Relaxed structures: LaInZnTe3

In LaInZnTe3, a fraction x of the Te atoms was replaced by Se. Every composition used one cell of 12 atoms with 6 of these sites, and the atoms and the lattice relaxed.

LaInZnTe3 (P21/m), relaxed in HSE06:
{"group": "P2_1/m", "cell": {"a": 9.754, "b": 4.479, "c": 10.215, "beta": 103.97}, "sites": [["In", "2e", 0.3028, 0.25, 0.7937], ["La", "2e", 0.1711, 0.75, 0.1533], ["Te", "2e", 0.0596, 0.75, 0.8302], ["Te", "2e", 0.3025, 0.75, 0.4835], ["Te", "2e", 0.4001, 0.25, 0.1319], ["Zn", "2e", 0.4158, 0.25, 0.396]]}

LaInZnTe3 (P21/m), relaxed in PBEsol:
{"group": "P2_1/m", "cell": {"a": 9.493, "b": 4.386, "c": 9.882, "beta": 103.12}, "sites": [["In", "2e", 0.3073, 0.25, 0.7862], ["La", "2e", 0.1715, 0.75, 0.1565], ["Te", "2e", 0.0647, 0.75, 0.8259], ["Te", "2e", 0.2998, 0.75, 0.4915], ["Te", "2e", 0.4047, 0.25, 0.1258], ["Zn", "2e", 0.4127, 0.25, 0.3949]]}

LaInZnTe3 (P21/m), relaxed in r2SCAN:
{"group": "P2_1/m", "cell": {"a": 9.735, "b": 4.478, "c": 10.167, "beta": 103.48}, "sites": [["In", "2e", 0.3043, 0.25, 0.794], ["La", "2e", 0.1706, 0.75, 0.1556], ["Te", "2e", 0.0624, 0.75, 0.8296], ["Te", "2e", 0.3043, 0.75, 0.4852], ["Te", "2e", 0.4002, 0.25, 0.1312], ["Zn", "2e", 0.4155, 0.25, 0.3952]]}

LaInZnTe2Se (Pm), relaxed in PBEsol:
{"group": "Pm", "cell": {"a": 9.376, "b": 4.309, "c": 9.826, "beta": 103.94}, "sites": [["In", "1a", 0.2909, 0, 0.785], ["In", "1b", 0.6898, 0.5, 0.2146], ["La", "1a", 0.8375, 0, 0.8443], ["La", "1b", 0.171, 0.5, 0.1601], ["Se", "1b", 0.0547, 0.5, 0.8503], ["Se", "1b", 0.3182, 0.5, 0.4748], ["Te", "1a", 0.4053, 0, 0.1217], ["Te", "1a", 0.7076, 0, 0.5069], ["Te", "1a", 0.9323, 0, 0.1797], ["Te", "1b", 0.5903, 0.5, 0.8684], ["Zn", "1a", 0.4168, 0, 0.3934], ["Zn", "1b", 0.5855, 0.5, 0.6007]]}

LaInZnTe2Se (Pm), relaxed in r2SCAN:
{"group": "Pm", "cell": {"a": 9.599, "b": 4.399, "c": 10.14, "beta": 104.75}, "sites": [["In", "1a", 0.2898, 0, 0.7934], ["In", "1b", 0.692, 0.5, 0.2081], ["La", "1a", 0.836, 0, 0.8482], ["La", "1b", 0.1695, 0.5, 0.1594], ["Se", "1b", 0.0482, 0.5, 0.8556], ["Se", "1b", 0.3257, 0.5, 0.4654], ["Te", "1a", 0.4, 0, 0.1244], ["Te", "1a", 0.7063, 0, 0.515], ["Te", "1a", 0.9346, 0, 0.1786], ["Te", "1b", 0.5899, 0.5, 0.8611], ["Zn", "1a", 0.423, 0, 0.3909], ["Zn", "1b", 0.5849, 0.5, 0.6]]}

LaInZnTeSe2 (Pm), relaxed in PBEsol:
{"group": "Pm", "cell": {"a": 9.093, "b": 4.25, "c": 9.624, "beta": 102.42}, "sites": [["In", "1a", 0.2896, 0, 0.7828], ["In", "1b", 0.6922, 0.5, 0.206], ["La", "1a", 0.8291, 0, 0.8526], ["La", "1b", 0.1594, 0.5, 0.1648], ["Se", "1a", 0.9372, 0, 0.1652], ["Se", "1b", 0.0584, 0.5, 0.8487], ["Se", "1b", 0.3115, 0.5, 0.4839], ["Se", "1b", 0.6028, 0.5, 0.8632], ["Te", "1a", 0.4051, 0, 0.1207], ["Te", "1a", 0.713, 0, 0.5078], ["Zn", "1a", 0.4162, 0, 0.397], ["Zn", "1b", 0.5855, 0.5, 0.6071]]}

La2In2Zn2TeSe5 (Pm), relaxed in PBEsol:
{"group": "Pm", "cell": {"a": 9.111, "b": 4.213, "c": 9.487, "beta": 102.56}, "sites": [["In", "1a", 0.2999, 0, 0.7829], ["In", "1b", 0.7045, 0.5, 0.2201], ["La", "1a", 0.8389, 0, 0.8394], ["La", "1b", 0.169, 0.5, 0.1594], ["Se", "1a", 0.3901, 0, 0.1315], ["Se", "1a", 0.6918, 0, 0.5144], ["Se", "1a", 0.9376, 0, 0.1598], ["Se", "1b", 0.0625, 0.5, 0.8391], ["Se", "1b", 0.3127, 0.5, 0.4816], ["Te", "1b", 0.5891, 0.5, 0.8785], ["Zn", "1a", 0.4193, 0, 0.3919], ["Zn", "1b", 0.5847, 0.5, 0.6012]]}

La2In2Zn2TeSe5 (Pm), relaxed in r2SCAN:
{"group": "Pm", "cell": {"a": 9.357, "b": 4.289, "c": 9.746, "beta": 103.56}, "sites": [["In", "1a", 0.2989, 0, 0.7918], ["In", "1b", 0.7137, 0.5, 0.2147], ["La", "1a", 0.8386, 0, 0.8408], ["La", "1b", 0.1691, 0.5, 0.1574], ["Se", "1a", 0.3847, 0, 0.1346], ["Se", "1a", 0.6858, 0, 0.5215], ["Se", "1a", 0.9411, 0, 0.1582], ["Se", "1b", 0.0572, 0.5, 0.841], ["Se", "1b", 0.3171, 0.5, 0.4739], ["Te", "1b", 0.5918, 0.5, 0.8744], ["Zn", "1a", 0.4214, 0, 0.3901], ["Zn", "1b", 0.5807, 0.5, 0.6015]]}

LaInZnSe3 (P21/m), relaxed in PBEsol:
{"group": "P2_1/m", "cell": {"a": 9.005, "b": 4.186, "c": 9.352, "beta": 101.53}, "sites": [["In", "2e", 0.314, 0.25, 0.7935], ["La", "2e", 0.1641, 0.75, 0.1611], ["Se", "2e", 0.0682, 0.75, 0.8384], ["Se", "2e", 0.3092, 0.75, 0.4875], ["Se", "2e", 0.3899, 0.25, 0.1303], ["Zn", "2e", 0.417, 0.25, 0.3949]]}

LaInZnSe3 (P21/m), relaxed in r2SCAN:
{"group": "P2_1/m", "cell": {"a": 9.223, "b": 4.257, "c": 9.588, "beta": 102.34}, "sites": [["In", "2e", 0.3087, 0.25, 0.7991], ["La", "2e", 0.1641, 0.75, 0.1599], ["Se", "2e", 0.0651, 0.75, 0.8402], ["Se", "2e", 0.314, 0.75, 0.481], ["Se", "2e", 0.3859, 0.25, 0.1341], ["Zn", "2e", 0.4196, 0.25, 0.3939]]}
